Relaxed structures from a DFT study of Ag on In's site in In2O3 (Ia-3)

They can include metastable forms and reference structures, such as a clean host or a free molecule. Learned potentials proposed many of the starting structures, and made any amorphous part.

A periodic cell (1 Ag, 63 In and 96 O atoms, charge +1, atomic moments summing to 0.9 μB), relaxed in r2SCAN:
160
Lattice="-10.1568 -10.1568 0 -10.1568 0 -10.1568 0 -10.1568 -10.1568" pbc="T T T"
O -11.526 -11.499 -19.34
O -14.259 -13.808 -18.972
O -16.578 -16.198 -18.893
In -13.052 -15.249 -17.776
In -12.342 -10.156 -17.774
In -10.165 -7.591 -17.458
In -15.237 -12.699 -17.434
O -16.26 -19.015 -16.671
O -16.579 -14.268 -16.657
O -13.883 -11.131 -16.662
O -8.767 -9.213 -16.707
O -14.311 -16.707 -16.576
O -11.122 -11.586 -16.573
O -18.892 -16.605 -16.219
O -13.816 -13.911 -16.206
O -11.526 -8.813 -16.209
In -12.705 -17.445 -15.239
In -10.173 -15.25 -15.229
In -15.243 -15.239 -15.237
In -17.774 -13.038 -15.23
In -12.704 -12.365 -15.232
In -10.158 -10.184 -15.23
In -7.615 -7.967 -15.239
In -10.153 -5.08 -15.235
O -13.824 -18.983 -14.273
O -16.665 -16.588 -14.28
O -11.589 -13.9 -14.264
O -8.739 -11.507 -14.269
O -13.798 -8.818 -14.279
O -11.143 -16.668 -13.895
O -16.205 -13.819 -13.885
O -14.268 -11.583 -13.89
O -9.185 -8.741 -13.931
O -11.117 -6.506 -13.9
O -13.901 -16.209 -13.818
O -18.971 -14.267 -13.809
O -8.827 -14.277 -13.802
O -11.503 -11.133 -13.812
O -6.42 -9.187 -13.844
In -15.236 -17.775 -13.04
In -10.165 -12.702 -13.032
In -17.434 -15.236 -12.696
In -12.366 -15.236 -12.695
In -13.037 -10.154 -12.699
In -7.955 -10.167 -12.708
In -2.88 -10.16 -12.691
In -12.348 -5.079 -12.696
In -10.164 -17.767 -12.359
In -15.237 -12.696 -12.351
In -10.15 -7.618 -12.364
In -5.073 -12.7 -12.346
O -11.503 -19.336 -11.58
O -8.827 -16.192 -11.59
O -13.901 -14.263 -11.573
O -6.411 -11.12 -11.591
O -11.49 -9.187 -11.591
O -8.815 -6.046 -11.581
O -11.142 -13.804 -11.497
O -19.342 -11.571 -11.461
O -9.184 -11.581 -11.503
O -16.578 -11.128 -11.548
O -14.255 -8.719 -11.505
O -4.112 -8.73 -11.501
O -6.049 -6.497 -11.505
O -11.117 -3.651 -11.492
O -8.725 -8.815 -11.151
O -11.588 -16.571 -11.127
O -16.666 -13.883 -11.111
O -6.502 -13.891 -11.123
O -13.825 -11.488 -11.118
O -3.642 -11.496 -11.112
O -11.574 -6.418 -11.131
In -10.158 -20.285 -10.163
In -7.636 -17.396 -10.178
In -10.17 -15.221 -10.162
In -12.704 -13.026 -10.154
In -17.773 -12.348 -10.153
In -7.616 -12.349 -10.158
In -10.151 -10.156 -10.163
In -5.076 -10.155 -10.153
In -15.227 -10.128 -10.169
In -12.682 -7.957 -10.16
In -2.548 -7.948 -10.16
In -7.618 -7.276 -10.159
In -10.154 -5.077 -10.155
In -5.086 -5.075 -10.155
In -12.684 -2.881 -10.153
O -16.647 -8.767 -9.261
O -8.739 -13.888 -9.19
O -11.581 -11.492 -9.189
O -6.5 -8.812 -9.188
O -13.811 -6.421 -9.193
O -3.659 -6.402 -9.185
O -8.735 -3.709 -9.172
O -9.194 -16.641 -8.826
O -14.31 -13.763 -8.816
O -6.045 -11.58 -8.817
O -11.121 -8.733 -8.819
O -0.966 -8.728 -8.818
O -9.188 -6.497 -8.815
O -11.518 -14.256 -8.731
O -16.259 -11.456 -8.722
O -8.814 -11.123 -8.736
O -13.891 -9.185 -8.739
O -3.727 -9.182 -8.729
O -6.423 -6.046 -8.733
O -11.5 -4.115 -8.725
O -8.767 -0.944 -8.686
In -10.158 -12.692 -7.961
In -15.242 -7.625 -7.996
In -5.079 -7.616 -7.957
In -10.166 -2.565 -7.934
In -7.961 -15.226 -7.623
Ag -17.494 -10.157 -7.618
In -12.35 -10.157 -7.618
In -7.274 -10.157 -7.618
In -7.962 -5.087 -7.611
In -2.895 -5.064 -7.616
In -10.158 -7.623 -7.274
In -5.084 -2.532 -7.24
O -13.89 -11.129 -6.497
O -8.815 -9.191 -6.499
O -11.519 -6.059 -6.504
O -1.343 -6.042 -6.51
O -6.422 -4.114 -6.5
O -9.187 -13.817 -6.419
O -11.12 -11.582 -6.416
O -6.046 -8.735 -6.418
O -4.103 -6.503 -6.419
O -9.197 -3.672 -6.409
O -6.5 -11.502 -6.046
O -11.583 -8.824 -6.046
O -8.741 -6.425 -6.044
O -3.654 -3.736 -6.042
O -6.489 -1.39 -5.975
In -12.681 -12.357 -5.075
In -10.151 -10.158 -5.072
In -5.076 -10.158 -5.081
In -7.616 -7.964 -5.077
In -2.528 -7.275 -5.083
In -5.074 -5.083 -5.074
In -7.637 -2.917 -5.059
In -5.069 -0.029 -5.067
O -8.725 -11.498 -4.084
O -6.501 -6.422 -4.113
O -1.416 -3.739 -4.104
O -9.185 -8.731 -3.732
O -3.728 -6.05 -3.657
O -6.046 -3.661 -3.732
O -4.097 -1.437 -3.729
O -11.49 -11.126 -3.643
O -6.411 -9.193 -3.644
In -10.151 -12.695 -2.87
In -5.072 -7.613 -2.889
In -7.955 -10.146 -2.528
In -7.271 -5.078 -2.54
O -3.728 -4.106 -1.422
O -6.045 -6.496 -1.347
O -8.739 -8.805 -0.966
In -5.073 -5.072 -0.005

A periodic cell (32 In and 48 O atoms), relaxed in HSE06:
80
Lattice="0 0 -10.1568 0 10.1568 0 10.1568 0 0" pbc="T T T"
O 3.657 1.343 -9.186
O 6.5 3.736 -9.185
O 1.421 6.421 -9.185
O 8.735 8.814 -9.186
O 9.186 1.421 -8.814
O 0.971 3.657 -8.814
O 6.05 6.5 -8.814
O 4.107 8.736 -8.814
O 6.421 0.971 -8.736
O 3.735 4.107 -8.735
O 8.814 6.05 -8.736
O 1.343 9.186 -8.735
In 5.079 2.539 -7.961
In 0 7.618 -7.96
In 2.882 0 -7.618
In 7.96 0 -7.618
In 2.196 5.079 -7.618
In 7.275 5.078 -7.618
In 0 2.539 -7.274
In 5.078 7.618 -7.275
O 1.343 0.971 -6.5
O 8.814 4.107 -6.5
O 3.735 6.05 -6.5
O 6.421 9.185 -6.499
O 4.107 1.421 -6.422
O 6.049 3.657 -6.421
O 0.972 6.499 -6.421
O 9.185 8.736 -6.421
O 8.736 1.343 -6.05
O 1.422 3.735 -6.05
O 6.5 6.421 -6.05
O 3.657 8.814 -6.05
In 0 0 -5.078
In 5.078 0 -5.078
In 2.539 2.196 -5.078
In 7.618 2.882 -5.078
In 0 5.078 -5.078
In 5.078 5.078 -5.078
In 2.539 7.275 -5.078
In 7.618 7.961 -5.079
O 6.5 1.343 -4.107
O 3.657 3.736 -4.107
O 8.735 6.421 -4.107
O 1.421 8.814 -4.107
O 3.735 0.972 -3.657
O 0.971 1.421 -3.735
O 9.185 3.657 -3.735
O 6.421 4.107 -3.657
O 1.343 6.05 -3.657
O 4.107 6.5 -3.736
O 6.05 8.735 -3.735
O 8.814 9.186 -3.657
In 5.078 2.539 -2.882
In 0 7.618 -2.882
In 2.196 0 -2.539
In 7.274 0 -2.539
In 2.882 5.078 -2.539
In 7.961 5.078 -2.539
In 0 2.539 -2.196
In 5.078 7.618 -2.196
O 8.814 0.971 -1.421
O 1.343 4.107 -1.421
O 6.422 6.05 -1.421
O 3.735 9.185 -1.421
O 6.05 1.421 -1.343
O 4.107 3.657 -1.343
O 9.186 6.5 -1.343
O 0.971 8.735 -1.343
O 1.421 1.343 -0.971
O 8.736 3.736 -0.971
O 3.657 6.421 -0.972
O 6.5 8.814 -0.971
In 0 0 0
In 5.078 0 0
In 7.618 2.196 0
In 2.539 2.882 0
In 0 5.078 0
In 5.078 5.078 0
In 7.618 7.274 0
In 2.539 7.96 0

A periodic cell (1 Ag, 31 In and 48 O atoms, charge +2), relaxed in HSE06:
80
Lattice="0 0 -10.1568 0 10.1568 0 10.1568 0 0" pbc="T T T"
In 7.62 7.282 -10.147
O 6.488 3.749 -9.18
O 1.404 6.461 -9.166
O 8.813 8.817 -9.171
O 3.519 1.295 -9.118
O 9.183 1.419 -8.813
O 0.947 3.693 -8.816
O 5.999 6.539 -8.817
O 6.406 0.981 -8.74
O 3.72 4.068 -8.735
O 8.781 6.057 -8.725
O 4.102 8.887 -8.698
O 1.486 9.225 -8.655
In 5.089 2.549 -7.985
In 10.144 7.584 -7.926
In 2.186 5.072 -7.613
In 7.257 5.072 -7.613
Ag 2.939 10.15 -7.613
In 7.968 10.15 -7.612
In 10.142 2.56 -7.299
In 5.089 7.594 -7.24
O 1.486 0.918 -6.568
O 4.1 1.256 -6.53
O 8.78 4.087 -6.5
O 3.72 6.075 -6.49
O 6.405 9.163 -6.485
O 5.998 3.604 -6.406
O 0.948 6.45 -6.409
O 9.182 8.725 -6.412
O 8.813 1.326 -6.053
O 1.404 3.682 -6.059
O 3.519 8.847 -6.108
O 6.489 6.394 -6.045
In 2.526 2.184 -5.057
In 7.62 2.861 -5.077
In 10.129 5.047 -5.065
In 5.068 5.068 -5.062
In 2.479 7.228 -5.059
In 7.622 7.931 -5.062
In 0.005 10.112 -5.063
In 5.102 10.118 -5.048
O 6.5 1.323 -4.118
O 3.646 3.715 -4.115
O 8.726 6.403 -4.095
O 1.42 8.791 -4.077
O 0.971 1.396 -3.766
O 3.74 0.952 -3.698
O 9.168 3.636 -3.737
O 6.41 4.093 -3.659
O 4.083 6.501 -3.734
O 6.038 8.713 -3.727
O 1.318 6.025 -3.646
O 8.81 9.167 -3.647
In 5.077 2.543 -2.884
In 10.144 7.602 -2.858
In 2.868 5.072 -2.534
In 7.942 5.072 -2.534
In 2.203 10.15 -2.534
In 7.284 10.15 -2.534
In 10.143 2.542 -2.21
In 5.077 7.601 -2.183
O 8.809 0.978 -1.42
O 1.318 4.118 -1.422
O 6.41 6.051 -1.409
O 3.74 9.192 -1.372
O 6.037 1.429 -1.341
O 4.083 3.643 -1.334
O 9.169 6.508 -1.331
O 0.971 8.748 -1.302
O 1.421 1.352 -0.991
O 8.725 3.742 -0.973
O 3.647 6.428 -0.953
O 6.5 8.821 -0.949
In 0.005 0.032 -0.005
In 5.102 0.024 -0.02
In 7.623 2.213 -0.006
In 2.48 2.915 -0.009
In 5.068 5.076 -0.006
In 10.13 5.096 -0.003
In 2.527 7.959 -0.011

A periodic cell (1 Ag, 31 In and 48 O atoms, charge +1, net moment 1 μB), relaxed in HSE06:
80
Lattice="0 0 -10.1568 0 10.1568 0 10.1568 0 0" pbc="T T T"
In 7.622 7.284 -10.154
O 3.673 1.389 -9.259
O 6.498 3.751 -9.192
O 1.409 6.454 -9.178
O 8.794 8.815 -9.186
O 9.194 1.423 -8.825
O 0.963 3.682 -8.828
O 6.011 6.547 -8.82
O 6.436 0.977 -8.745
O 3.73 4.109 -8.746
O 8.79 6.051 -8.735
O 4.05 8.872 -8.717
O 1.405 9.217 -8.687
In 5.076 2.535 -7.997
In 10.148 7.591 -7.94
In 2.196 5.075 -7.622
In 7.253 5.076 -7.622
Ag 2.821 10.153 -7.623
In 7.976 10.153 -7.622
In 10.148 2.558 -7.305
In 5.076 7.614 -7.247
O 1.407 0.931 -6.557
O 4.051 1.279 -6.528
O 8.79 4.098 -6.51
O 3.731 6.04 -6.499
O 6.436 9.173 -6.498
O 6.011 3.602 -6.424
O 0.964 6.468 -6.416
O 9.194 8.726 -6.419
O 8.795 1.335 -6.058
O 1.409 3.695 -6.067
O 6.498 6.398 -6.051
O 3.672 8.76 -5.987
In 2.54 2.182 -5.083
In 7.622 2.865 -5.09
In 5.076 5.064 -5.081
In 10.145 5.057 -5.078
In 2.519 7.235 -5.06
In 7.625 7.939 -5.074
In 0.005 10.123 -5.07
In 5.094 10.121 -5.071
O 6.5 1.326 -4.133
O 3.653 3.715 -4.132
O 8.737 6.409 -4.106
O 1.423 8.799 -4.089
O 0.978 1.407 -3.773
O 3.744 0.962 -3.689
O 9.18 3.643 -3.746
O 6.423 4.097 -3.671
O 1.333 6.031 -3.653
O 4.108 6.481 -3.727
O 6.059 8.717 -3.727
O 8.816 9.173 -3.653
In 5.083 2.541 -2.896
In -0.001 7.609 -2.871
In 2.885 5.075 -2.544
In 7.952 5.075 -2.544
In 2.208 10.153 -2.544
In 7.281 10.153 -2.543
In -0.001 2.54 -2.218
In 5.084 7.608 -2.192
O 8.817 0.978 -1.435
O 6.058 1.432 -1.361
O 4.108 3.668 -1.361
O 1.334 4.118 -1.434
O 6.424 6.053 -1.417
O 3.745 9.187 -1.4
O 9.18 6.507 -1.342
O 0.978 8.742 -1.315
O 1.424 1.35 -0.999
O 8.736 3.741 -0.982
O 3.653 6.434 -0.956
O 6.499 8.823 -0.953
In 0.005 0.026 -0.018
In 5.095 0.028 -0.017
In 7.625 2.21 -0.013
In 2.519 2.914 -0.028
In 5.076 5.086 -0.007
In 10.145 5.092 -0.01
In 2.54 7.968 -0.005

A periodic cell (1 Ag, 31 In and 48 O atoms), relaxed in HSE06:
80
Lattice="0 0 -10.1568 0 10.1568 0 10.1568 0 0" pbc="T T T"
In 5.072 5.099 -10.15
In 7.611 7.29 -10.143
In 2.544 7.982 -10.142
O 3.78 1.48 -9.37
O 6.499 3.76 -9.193
O 1.402 6.454 -9.176
O 8.776 8.815 -9.184
O 9.197 1.43 -8.825
O 0.965 3.678 -8.828
O 6.008 6.558 -8.803
O 6.458 0.976 -8.741
O 3.725 4.15 -8.745
O 8.787 6.048 -8.732
O 4.007 8.877 -8.709
O 1.343 9.21 -8.695
In 5.048 2.518 -8.006
In 10.141 7.593 -7.937
In 7.976 0 -7.619
In 2.191 5.078 -7.618
In 7.239 5.078 -7.618
Ag 2.723 10.153 -7.618
In 10.143 2.563 -7.301
In 5.05 7.639 -7.229
O 1.348 0.942 -6.543
O 4.012 1.283 -6.523
O 8.788 4.108 -6.505
O 3.725 6.008 -6.492
O 6.458 9.182 -6.495
O 6.009 3.599 -6.433
O 0.966 6.478 -6.409
O 9.197 8.727 -6.412
O 8.779 1.342 -6.053
O 1.402 3.701 -6.061
O 6.499 6.397 -6.043
O 3.779 8.678 -5.868
In 2.548 2.175 -5.098
In 7.611 2.867 -5.093
In 5.073 5.057 -5.087
In 10.15 5.065 -5.076
In 7.616 7.947 -5.072
In 5.075 10.117 -5.079
In 10.155 10.131 -5.064
In 2.55 7.24 -5.045
O 6.492 1.327 -4.141
O 3.651 3.71 -4.136
O 8.739 6.415 -4.101
O 1.416 8.804 -4.083
O 0.978 1.416 -3.77
O 3.74 0.97 -3.67
O 9.181 3.648 -3.743
O 6.429 4.099 -3.671
O 4.129 6.453 -3.699
O 6.079 8.72 -3.705
O 1.34 6.037 -3.648
O 8.818 9.179 -3.646
In 5.083 2.54 -2.896
In 0.002 7.615 -2.868
In 2.206 0 -2.54
In 7.274 0 -2.54
In 2.895 5.078 -2.541
In 7.953 5.078 -2.54
In 0.003 2.542 -2.213
In 5.082 7.617 -2.184
O 8.819 0.979 -1.435
O 6.08 1.437 -1.376
O 4.128 3.704 -1.381
O 1.341 4.119 -1.432
O 6.429 6.058 -1.407
O 3.739 9.186 -1.409
O 9.181 6.509 -1.337
O 0.976 8.74 -1.312
O 1.416 1.352 -0.998
O 8.739 3.742 -0.98
O 3.651 6.447 -0.944
O 6.489 8.83 -0.938
In 5.074 0.042 -0.001
In 10.154 0.026 -0.017
In 7.616 2.21 -0.008
In 2.55 2.916 -0.035
In 10.149 5.091 -0.005

A periodic cell (1 Ag, 31 In and 48 O atoms, charge -1, net moment 1 μB), relaxed in HSE06:
80
Lattice="0 0 -10.1568 0 10.1568 0 10.1568 0 0" pbc="T T T"
In 5.07 0.005 -10.144
In 5.071 5.09 -10.148
In 7.606 7.277 -10.149
In 2.544 7.976 -10.137
O 3.791 1.465 -9.355
O 6.5 3.746 -9.192
O 1.413 6.414 -9.188
O 8.721 8.813 -9.188
O 9.193 1.428 -8.82
O 0.965 3.657 -8.821
O 6.04 6.514 -8.803
O 4.096 8.741 -8.814
O 1.288 9.153 -8.769
O 6.452 0.969 -8.738
O 3.726 4.143 -8.74
O 8.804 6.044 -8.736
In 5.053 2.514 -7.982
In 10.152 7.612 -7.96
Ag 2.754 0.001 -7.619
In 7.968 0 -7.618
In 2.188 5.078 -7.618
In 7.255 5.078 -7.618
In 10.152 2.544 -7.277
In 5.052 7.642 -7.256
O 1.288 1.004 -6.467
O 8.804 4.112 -6.501
O 3.727 6.013 -6.498
O 6.452 9.188 -6.499
O 4.096 1.416 -6.424
O 6.039 3.642 -6.434
O 0.966 6.5 -6.416
O 9.192 8.729 -6.417
O 8.721 1.344 -6.049
O 1.413 3.743 -6.049
O 6.501 6.411 -6.045
O 3.79 8.692 -5.882
In 2.544 2.181 -5.1
In 7.606 2.88 -5.088
In 5.071 5.066 -5.089
In 10.155 5.078 -5.079
In 2.552 7.26 -5.061
In 7.61 7.962 -5.08
In 5.069 10.151 -5.093
In 10.152 10.155 -5.074
O 6.495 1.339 -4.118
O 3.65 3.724 -4.12
O 8.735 6.421 -4.106
O 1.412 8.811 -4.103
O 0.97 1.424 -3.732
O 9.182 3.657 -3.737
O 6.423 4.105 -3.663
O 1.342 6.046 -3.651
O 4.124 6.463 -3.71
O 6.072 8.731 -3.717
O 8.815 9.187 -3.654
O 3.733 0.976 -3.647
In 5.075 2.535 -2.886
In 0 7.62 -2.882
In 2.196 0 -2.54
In 7.269 0 -2.54
In 2.893 5.078 -2.54
In 7.955 5.079 -2.54
In 0 2.536 -2.198
In 5.075 7.621 -2.194
O 8.815 0.97 -1.426
O 6.073 1.425 -1.364
O 4.124 3.694 -1.371
O 1.342 4.111 -1.428
O 6.424 6.051 -1.416
O 3.734 9.181 -1.434
O 9.182 6.5 -1.343
O 0.97 8.732 -1.347
O 1.412 1.346 -0.977
O 8.734 3.736 -0.975
O 3.651 6.433 -0.96
O 6.495 8.817 -0.961
In 10.153 0.001 -0.006
In 7.611 2.195 0
In 2.552 2.897 -0.019
In 10.155 5.079 -0.001

A periodic cell (1 Ag, 31 In and 48 O atoms, charge -2), relaxed in HSE06:
80
Lattice="0 0 -10.1568 0 10.1568 0 10.1568 0 0" pbc="T T T"
In 7.603 2.179 -10.152
In 7.597 7.267 -10.153
In 10.15 10.138 -10.154
In 5.066 5.088 -10.146
In 2.541 7.966 -10.134
In 5.068 10.128 -10.137
O 3.831 1.471 -9.37
O 6.503 3.731 -9.194
O 1.427 6.371 -9.198
O 8.669 8.811 -9.188
O 4.221 8.56 -8.961
O 9.185 1.426 -8.818
O 0.964 3.64 -8.818
O 6.076 6.467 -8.798
O 1.237 9.084 -8.837
O 6.447 0.957 -8.736
O 3.727 4.141 -8.739
O 8.823 6.041 -8.74
In 5.058 2.514 -7.967
In -0.001 7.621 -7.971
Ag 2.845 0.028 -7.638
In 2.189 5.078 -7.618
In 7.273 5.078 -7.62
In 7.959 10.155 -7.617
In 10.151 2.537 -7.265
In 5.052 7.643 -7.277
O 8.82 4.115 -6.498
O 3.728 6.015 -6.504
O 6.442 9.192 -6.505
O 1.22 1.077 -6.386
O 6.071 3.683 -6.441
O 0.964 6.517 -6.418
O 9.182 8.728 -6.418
O 4.202 1.578 -6.301
O 8.657 1.343 -6.05
O 1.427 3.787 -6.039
O 6.502 6.42 -6.044
O 3.815 8.691 -5.886
In 5.06 0.023 -5.106
In 10.142 0.018 -5.077
In 2.537 2.187 -5.103
In 7.592 2.887 -5.085
In 0.003 5.089 -5.08
In 5.064 5.067 -5.096
In 2.552 7.281 -5.079
In 7.6 7.973 -5.088
O 6.496 1.346 -4.096
O 3.643 3.736 -4.102
O 8.728 6.425 -4.11
O 1.407 8.816 -4.12
O 0.961 1.428 -3.688
O 9.179 3.661 -3.734
O 6.416 4.109 -3.66
O 1.343 6.053 -3.654
O 4.119 6.47 -3.724
O 6.066 8.738 -3.728
O 8.81 9.195 -3.661
O 3.723 0.978 -3.63
In 5.063 2.527 -2.881
In 10.153 7.623 -2.898
In 2.186 0 -2.539
In 7.263 -0.001 -2.542
In 2.89 5.077 -2.543
In 7.955 5.077 -2.542
In 10.151 2.532 -2.18
In 5.064 7.626 -2.203
O 3.727 9.178 -1.46
O 8.813 0.96 -1.42
O 6.07 1.415 -1.359
O 4.121 3.687 -1.364
O 1.343 4.102 -1.426
O 6.416 6.046 -1.425
O 0.962 8.726 -1.383
O 9.18 6.494 -1.349
O 1.409 1.339 -0.953
O 8.728 3.73 -0.971
O 3.643 6.417 -0.985
O 6.506 8.806 -0.99
In 2.554 2.878 -0.005
In 0.003 5.069 0

A periodic cell (1 Ag, 31 In and 48 O atoms, net moment 2 μB), relaxed in HSE06:
80
Lattice="0 0 -10.1568 0 10.1568 0 10.1568 0 0" pbc="T T T"
In 0.019 0.006 -10.151
In 5.084 5.08 -10.156
In 7.626 7.277 -10.152
In 2.545 7.968 -10.151
O 3.675 1.367 -9.222
O 6.509 3.74 -9.187
O 1.429 6.418 -9.184
O 8.752 8.816 -9.185
O 9.197 1.423 -8.813
O 0.973 3.662 -8.815
O 6.048 6.51 -8.811
O 4.13 8.748 -8.807
O 6.436 0.973 -8.737
O 3.741 4.11 -8.736
O 8.816 6.052 -8.732
O 1.361 9.169 -8.744
In 5.085 2.536 -7.975
In 0.016 7.618 -7.957
Ag 2.91 -0.001 -7.617
In 2.202 5.077 -7.616
In 7.278 5.077 -7.616
In 7.974 10.155 -7.617
In 0.016 2.536 -7.276
In 5.085 7.618 -7.259
O 1.361 0.984 -6.488
O 8.817 4.101 -6.502
O 3.742 6.044 -6.498
O 6.436 9.181 -6.496
O 4.129 1.405 -6.428
O 6.047 3.642 -6.422
O 0.974 6.492 -6.418
O 9.197 8.73 -6.42
O 8.752 1.338 -6.049
O 1.429 3.736 -6.048
O 6.509 6.413 -6.046
O 3.674 8.787 -6.012
In 2.545 2.187 -5.082
In 7.626 2.877 -5.08
In 0.003 5.071 -5.077
In 5.084 5.073 -5.078
In 2.536 7.261 -5.073
In 7.629 7.956 -5.076
In 0.018 10.147 -5.082
In 5.09 10.144 -5.074
O 6.508 1.338 -4.109
O 3.662 3.727 -4.112
O 8.742 6.417 -4.105
O 1.428 8.807 -4.099
O 3.746 0.968 -3.66
O 0.979 1.417 -3.736
O 9.19 3.653 -3.735
O 6.428 4.104 -3.658
O 1.346 6.043 -3.653
O 4.115 6.493 -3.731
O 6.061 8.728 -3.731
O 8.823 9.184 -3.657
In 5.085 2.538 -2.883
In 0.006 7.617 -2.878
In 2.891 5.077 -2.538
In 7.965 5.077 -2.538
In 2.205 10.155 -2.538
In 7.286 10.155 -2.538
In 0.006 2.537 -2.199
In 5.085 7.615 -2.193
O 8.824 0.97 -1.419
O 1.347 4.111 -1.423
O 6.428 6.05 -1.418
O 3.746 9.186 -1.417
O 6.061 1.425 -1.346
O 4.114 3.661 -1.345
O 9.19 6.501 -1.341
O 0.979 8.736 -1.34
O 1.429 1.346 -0.977
O 8.742 3.737 -0.972
O 3.663 6.426 -0.964
O 6.508 8.815 -0.966
In 5.091 0.009 -0.003
In 7.629 2.197 0
In 2.536 2.893 -0.004
In 0.003 5.082 0.001

A periodic cell (32 In and 48 O atoms), relaxed in DD-RSH-CAM:
80
Lattice="0 0 -10.1568 0 10.1568 0 10.1568 0 0" pbc="T T T"
O 3.663 1.347 -9.183
O 6.494 3.732 -9.183
O 1.416 6.425 -9.183
O 8.741 8.81 -9.183
O 9.183 1.416 -8.81
O 0.974 3.663 -8.81
O 6.052 6.494 -8.81
O 4.104 8.741 -8.81
O 6.425 0.974 -8.741
O 3.731 4.105 -8.741
O 8.81 6.052 -8.741
O 1.347 9.183 -8.741
In 5.078 2.539 -7.962
In 0 7.618 -7.962
In 2.884 0 -7.618
In 7.962 0 -7.618
In 2.194 5.078 -7.618
In 7.273 5.078 -7.618
In 0 2.539 -7.273
In 5.078 7.618 -7.273
O 1.347 0.974 -6.494
O 8.81 4.105 -6.494
O 3.732 6.052 -6.494
O 6.425 9.183 -6.494
O 4.105 1.416 -6.425
O 6.052 3.662 -6.425
O 0.974 6.494 -6.425
O 9.183 8.741 -6.425
O 8.741 1.347 -6.052
O 1.416 3.731 -6.052
O 6.494 6.425 -6.052
O 3.663 8.81 -6.052
In 0 0 -5.078
In 5.078 0 -5.078
In 2.539 2.194 -5.078
In 7.618 2.884 -5.078
In 0 5.078 -5.078
In 5.078 5.078 -5.078
In 2.539 7.273 -5.078
In 7.618 7.962 -5.078
O 6.494 1.347 -4.105
O 3.662 3.732 -4.105
O 8.741 6.425 -4.105
O 1.416 8.81 -4.104
O 3.731 0.974 -3.663
O 0.974 1.416 -3.731
O 9.183 3.663 -3.731
O 6.425 4.105 -3.662
O 1.347 6.052 -3.663
O 4.105 6.494 -3.732
O 6.052 8.741 -3.731
O 8.81 9.183 -3.663
In 5.078 2.539 -2.884
In 0 7.618 -2.884
In 2.195 0 -2.539
In 7.273 0 -2.539
In 2.884 5.078 -2.539
In 7.962 5.078 -2.539
In 0 2.539 -2.195
In 5.078 7.618 -2.194
O 8.81 0.974 -1.416
O 1.347 4.104 -1.416
O 6.426 6.052 -1.416
O 3.732 9.183 -1.416
O 6.052 1.416 -1.347
O 4.105 3.663 -1.347
O 9.183 6.494 -1.347
O 0.974 8.741 -1.347
O 1.416 1.347 -0.974
O 8.741 3.732 -0.974
O 3.663 6.425 -0.974
O 6.494 8.81 -0.974
In 0 0 0
In 5.078 0 0
In 7.618 2.195 0
In 2.539 2.884 0
In 0 5.078 0
In 5.078 5.078 0
In 7.618 7.273 0
In 2.539 7.962 0

A periodic cell (1 Ag, 31 In and 48 O atoms, charge +1, net moment 1 μB), relaxed in DD-RSH-CAM:
80
Lattice="0 0 -10.1568 0 10.1568 0 10.1568 0 0" pbc="T T T"
In 5.067 5.084 -10.144
In 7.627 7.263 -10.145
O 3.861 1.52 -9.553
O 6.485 3.747 -9.173
O 1.397 6.462 -9.18
O 8.784 8.808 -9.18
O 9.187 1.423 -8.819
O 0.943 3.702 -8.826
O 5.99 6.553 -8.795
O 6.443 0.971 -8.749
O 3.704 4.074 -8.749
O 8.776 6.054 -8.735
O 4.014 8.955 -8.707
O 1.37 9.213 -8.699
In 5.112 2.538 -7.962
In 10.145 7.594 -7.936
In 2.185 5.072 -7.61
In 7.247 5.091 -7.604
Ag 2.735 10.143 -7.613
In 7.989 10.153 -7.612
In 10.126 2.564 -7.295
In 5.061 7.633 -7.215
O 4.01 1.267 -6.607
O 1.371 0.937 -6.547
O 8.78 4.104 -6.495
O 3.719 5.995 -6.49
O 6.468 9.181 -6.492
O 6.025 3.614 -6.412
O 0.966 6.463 -6.421
O 9.205 8.733 -6.418
O 1.388 3.684 -6.067
O 8.79 1.345 -6.05
O 6.495 6.401 -6.043
O 3.795 8.659 -5.874
In 2.529 2.175 -5.089
In 7.624 2.868 -5.075
In 5.077 5.06 -5.075
In 10.145 5.065 -5.077
In 2.546 7.234 -5.052
In 7.624 7.943 -5.072
In 0.005 10.125 -5.064
In 5.078 10.099 -5.081
O 6.474 1.327 -4.146
O 3.661 3.692 -4.136
O 8.747 6.416 -4.098
O 1.419 8.798 -4.086
O 0.98 1.4 -3.752
O 3.732 0.962 -3.711
O 9.179 3.654 -3.737
O 6.427 4.085 -3.664
O 1.349 6.041 -3.669
O 4.123 6.434 -3.697
O 6.087 8.719 -3.702
O 8.822 9.175 -3.662
In 5.077 2.527 -2.894
In 0.006 7.615 -2.877
In 2.891 5.077 -2.556
In 7.286 10.155 -2.566
In 7.95 5.076 -2.543
In 2.217 10.154 -2.54
In 10.142 2.536 -2.217
In 5.094 7.585 -2.203
O 1.309 4.154 -1.454
O 8.808 0.979 -1.43
O 6.07 1.405 -1.371
O 4.092 3.679 -1.367
O 6.428 6.037 -1.391
O 3.758 9.169 -1.395
O 9.179 6.508 -1.35
O 0.984 8.766 -1.324
O 1.413 1.377 -0.972
O 8.736 3.737 -0.979
O 6.529 8.782 -0.969
O 3.664 6.44 -0.937
In 2.455 3.007 -0.063
In 10.145 0.024 -0.016
In 7.617 2.21 -0.015
In 10.125 5.112 -0.009
In 2.534 7.977 -0.006
In 5.181 10.087 -0.024
